Relaxed structures: MoAl4

In MoAl4, one Al atom in 24 (site 2 of 7) was replaced by Si or Cd. All runs used one cell of 30 atoms, in which the atoms and the lattice relaxed.

MoAl4 (P1), relaxed in r2SCAN:
30
Lattice="-4.3498 0.0001 -5.1301 6.1273 -0.0005 -5.1046 -2.6188 -8.851 -0.0066" pbc="T T T"
Al 0.64 -2.204 -9.298
Al 0.643 -7.491 -8.696
Al 0.319 -4.717 -8.13
Al 0.526 0 -7.78
Mo -3.224 -6.427 -6.864
Mo 2.014 -6.427 -6.852
Mo -0.606 -2.424 -6.858
Al -0.637 -6.769 -6.281
Al -3.257 -2.082 -6.287
Al 1.982 -2.082 -6.274
Al -1.656 0 -5.939
Al 3.583 0 -5.926
Al -4.462 -4.44 -5.541
Al -1.843 -4.412 -5.535
Al 0.776 -4.44 -5.529
Al 3.396 -4.412 -5.523
Mo 0.885 0 -5.122
Al -2.867 -6.647 -4.187
Al 2.372 -6.648 -4.174
Al -0.249 -2.204 -4.181
Al -0.246 -7.491 -3.579
Al -2.866 -1.36 -3.585
Al 2.372 -1.36 -3.572
Al -0.57 -4.717 -3.013
Al -3.188 -4.134 -3.02
Al 2.05 -4.135 -3.007
Al -0.362 0 -2.662
Mo -1.494 -2.424 -1.74
Al -1.526 -6.769 -1.164
Mo -0.004 0 -0.005

MoAl4 (started in P1), relaxed in PBEsol (doubtful: it relaxed to a cell whose proportions differ from the given one's by over 8%):
{"group": "Cm", "cell": {"a": 5.237, "b": 17.687, "c": 5.194, "beta": 99.88}, "sites": [["Al", "2a", 0.3441, 0.5, 0.4814], ["Al", "2a", 0.4883, 0, 0.8417], ["Al", "4b", 0.1708, 0.1177, 0.7739], ["Al", "4b", 0.2975, 0.2344, 0.411], ["Al", "4b", 0.3085, 0.3764, 0.1818], ["Al", "4b", 0.3313, 0.077, 0.3029], ["Al", "4b", 0.4652, 0.2493, 0.9197], ["Mo", "2a", 0.4988, 0.5, 0.9988], ["Mo", "4b", 0.1577, 0.3629, 0.6602]]}

MoAl4 (P1), relaxed in HSE06:
30
Lattice="-4.3388 0.0003 -5.1206 6.1531 -0.0009 -5.1302 -2.622 -8.8734 0.0021" pbc="T T T"
Al 0.614 -2.152 -9.343
Al 0.639 -7.508 -8.676
Al 0.407 -4.676 -8.139
Al 0.565 -0.001 -7.762
Mo -3.21 -6.414 -6.881
Mo 2.036 -6.415 -6.886
Mo -0.588 -2.459 -6.883
Al -0.615 -6.805 -6.279
Al -3.239 -2.069 -6.275
Al 2.007 -2.07 -6.28
Al -1.613 0 -5.912
Al 3.633 -0.001 -5.916
Al -1.821 -4.429 -5.553
Al 0.802 -4.444 -5.555
Al 3.425 -4.43 -5.558
Al -4.444 -4.444 -5.55
Mo -4.323 0 -5.112
Mo 0.923 0 -5.117
Al -2.914 -6.722 -4.215
Al 2.332 -6.723 -4.22
Al -0.293 -2.152 -4.217
Al -0.268 -7.508 -3.551
Al 2.354 -1.365 -3.553
Al -2.892 -1.365 -3.548
Al -0.5 -4.676 -3.013
Al -3.122 -4.198 -3.012
Al 2.124 -4.198 -3.017
Al -0.342 0 -2.637
Mo -1.495 -2.459 -1.758
Al -1.522 -6.805 -1.153

Si substituting for Al (site 2 of 7) in MoAl4 (P1), 1 in 24, relaxed in r2SCAN:
30
Lattice="-4.3615 -0.0004 -5.1011 6.1347 -0.0006 -5.068 -2.6239 -8.823 -0.009" pbc="T T T"
Al 0.638 -2.193 -9.242
Al 0.632 -7.464 -8.669
Al 0.321 -4.703 -8.075
Al 0.524 -0.002 -7.71
Mo -3.242 -6.407 -6.812
Mo 2.01 -6.44 -6.82
Mo -0.616 -2.421 -6.805
Al -0.656 -6.759 -6.251
Al -3.261 -2.088 -6.281
Al 1.968 -2.069 -6.239
Al -1.664 0 -5.928
Al 3.568 -0.001 -5.879
Al -4.477 -4.423 -5.497
Al -1.85 -4.404 -5.484
Al 0.774 -4.434 -5.477
Al 3.395 -4.387 -5.474
Mo 0.862 -0.001 -5.024
Al 2.376 -6.634 -4.152
Al -2.871 -6.63 -4.133
Al -0.248 -2.19 -4.125
Al -0.211 -7.454 -3.575
Al -2.88 -1.355 -3.591
Al 2.413 -1.374 -3.566
Al -0.568 -4.688 -2.99
Al -3.191 -4.121 -3
Al 2.06 -4.136 -2.983
Si -3.027 -8.822 -2.632
Mo -1.504 -2.379 -1.741
Al -1.524 -6.732 -1.187
Mo -2.628 -8.822 -0.067

Si substituting for Al (site 2 of 7) in MoAl4 (P1), 1 in 24, relaxed in PBEsol (doubtful: it relaxed to a cell whose proportions differ from the given one's by over 8%):
30
Lattice="-4.3499 -0.0004 -5.0928 6.1399 0 -5.0781 -2.6229 -8.8149 -0.0041" pbc="T T T"
Al 0.621 -2.172 -9.252
Al 0.625 -7.456 -8.657
Al 0.374 -4.683 -8.083
Al 0.542 -0.002 -7.703
Mo -3.223 -6.4 -6.81
Mo 2.026 -6.435 -6.826
Mo -0.598 -2.419 -6.807
Al -3.245 -2.089 -6.269
Al -0.64 -6.75 -6.243
Al 1.982 -2.069 -6.236
Al -1.65 0 -5.916
Al 3.58 -0.001 -5.879
Al -4.461 -4.414 -5.489
Al -1.836 -4.403 -5.482
Al 0.788 -4.426 -5.481
Al 3.407 -4.387 -5.481
Mo 0.868 -0.001 -5.029
Al 2.348 -6.646 -4.165
Al -2.895 -6.639 -4.139
Al -0.273 -2.173 -4.136
Al -0.235 -7.448 -3.554
Al -2.892 -1.354 -3.575
Al 2.388 -1.371 -3.55
Al -0.522 -4.668 -2.997
Al -3.145 -4.132 -3.001
Al 2.103 -4.147 -2.994
Si -3.008 -8.814 -2.621
Mo -1.493 -2.377 -1.742
Al -1.518 -6.722 -1.179
Mo -2.629 -8.814 -0.065

Si substituting for Al (site 2 of 7) in MoAl4 (P1), 1 in 24, relaxed in HSE06:
30
Lattice="-4.3468 -0.0012 -5.0979 6.1431 0.0007 -5.0896 -2.624 -8.8342 -0.0028" pbc="T T T"
Al 0.61 -2.153 -9.284
Al 0.619 -7.471 -8.658
Al 0.395 -4.672 -8.097
Al 0.544 -0.002 -7.7
Mo -3.227 -6.406 -6.83
Mo 2.024 -6.442 -6.85
Mo -0.6 -2.432 -6.828
Al -3.242 -2.081 -6.27
Al -0.637 -6.779 -6.245
Al 1.985 -2.061 -6.24
Al -1.634 0 -5.914
Al 3.598 -0.001 -5.884
Al -4.456 -4.418 -5.507
Al -1.829 -4.421 -5.501
Al 0.794 -4.427 -5.502
Al 3.41 -4.404 -5.502
Mo 0.889 -0.001 -5.027
Al -2.91 -6.678 -4.158
Al 2.331 -6.686 -4.191
Al -0.289 -2.151 -4.157
Al -2.901 -1.358 -3.563
Al -0.244 -7.464 -3.544
Al 2.381 -1.376 -3.542
Al -0.504 -4.657 -3.004
Al -3.127 -4.164 -3.006
Al 2.12 -4.176 -3
Si -3.001 -8.833 -2.604
Mo -1.497 -2.391 -1.756
Al -1.521 -6.749 -1.174
Mo -2.614 -8.833 -0.05

Cd substituting for Al (site 2 of 7) in MoAl4 (P1), 1 in 24, relaxed in r2SCAN:
30
Lattice="-4.3447 0.0004 -5.1722 6.1419 -0.0005 -5.1655 -2.6208 -8.8814 -0.0016" pbc="T T T"
Mo 1.791 -0.002 -10.287
Al 0.659 -2.223 -9.381
Al 0.649 -7.506 -8.757
Al 0.332 -4.725 -8.206
Al -2.079 -8.88 -7.875
Mo -3.22 -6.452 -6.934
Mo 2.018 -6.412 -6.895
Mo -0.603 -2.424 -6.929
Al -0.62 -6.78 -6.351
Al -3.246 -2.095 -6.305
Al 2.002 -2.099 -6.347
Al -1.643 0 -5.995
Al 3.588 0 -5.986
Al -4.461 -4.458 -5.587
Al -1.842 -4.423 -5.6
Al 0.777 -4.447 -5.592
Al 3.401 -4.435 -5.576
Mo -1.691 -8.88 -5.26
Al -2.851 -6.65 -4.259
Al -0.232 -2.233 -4.254
Al 2.382 -6.657 -4.209
Al -0.248 -7.511 -3.629
Al -2.873 -1.381 -3.589
Al 2.372 -1.365 -3.628
Al -0.571 -4.741 -3.033
Al -3.185 -4.16 -3.032
Al 2.048 -4.137 -3.039
Cd -0.316 0 -2.712
Mo -1.499 -2.474 -1.732
Al -1.522 -6.789 -1.133

Cd substituting for Al (site 2 of 7) in MoAl4 (P1), 1 in 24, relaxed in PBEsol (doubtful: it relaxed to a cell whose proportions differ from the given one's by over 8%):
30
Lattice="-4.3351 0.0002 -5.1596 6.1445 -0.0004 -5.1664 -2.6193 -8.8698 0.0016" pbc="T T T"
Mo 1.8 -0.002 -10.277
Al 0.642 -2.203 -9.378
Al 0.649 -7.497 -8.741
Al 0.375 -4.704 -8.197
Al -2.06 -8.869 -7.856
Mo -3.206 -6.44 -6.922
Mo 2.027 -6.402 -6.892
Mo -0.59 -2.424 -6.921
Al -0.61 -6.77 -6.341
Al -3.236 -2.089 -6.299
Al 2.011 -2.097 -6.34
Al -1.626 0 -5.982
Al 3.602 0 -5.979
Al -4.449 -4.451 -5.573
Al -1.833 -4.418 -5.586
Al 0.784 -4.439 -5.581
Al 3.407 -4.432 -5.571
Mo -1.686 -8.868 -5.249
Al -2.873 -6.662 -4.254
Al -0.255 -2.21 -4.253
Al 2.358 -6.665 -4.215
Al -0.261 -7.499 -3.614
Al -2.877 -1.379 -3.576
Al 2.358 -1.363 -3.615
Al -0.533 -4.718 -3.032
Al -3.148 -4.171 -3.027
Al 2.085 -4.147 -3.04
Cd -0.312 0 -2.701
Mo -1.494 -2.474 -1.731
Al -1.52 -6.785 -1.136

Cd substituting for Al (site 2 of 7) in MoAl4 (P1), 1 in 24, relaxed in HSE06:
30
Lattice="-4.3309 0.0003 -5.172 6.1513 0 -5.1896 -2.6203 -8.887 0.0046" pbc="T T T"
Mo 1.819 -0.001 -10.299
Al 0.636 -2.184 -9.419
Al 0.643 -7.51 -8.752
Al 0.413 -4.692 -8.231
Al -2.049 -8.885 -7.862
Mo -3.209 -6.451 -6.951
Mo -0.591 -2.432 -6.953
Mo 2.029 -6.413 -6.922
Al 2.016 -2.089 -6.354
Al -0.606 -6.794 -6.349
Al -3.23 -2.084 -6.302
Al -1.611 -0.001 -5.981
Al 3.609 0.001 -6.002
Al -4.445 -4.448 -5.601
Al -1.83 -4.437 -5.618
Al 0.79 -4.439 -5.616
Al 3.416 -4.448 -5.609
Mo -1.665 -8.886 -5.251
Al -2.886 -6.698 -4.29
Al -0.267 -2.191 -4.292
Al 2.347 -6.701 -4.242
Al -0.271 -7.512 -3.611
Al -2.888 -1.383 -3.567
Al 2.35 -1.367 -3.615
Al 2.118 -4.18 -3.057
Al -0.5 -4.699 -3.044
Al -3.116 -4.203 -3.038
Cd -0.315 -0.001 -2.704
Mo -1.499 -2.477 -1.74
Al -1.518 -6.807 -1.125
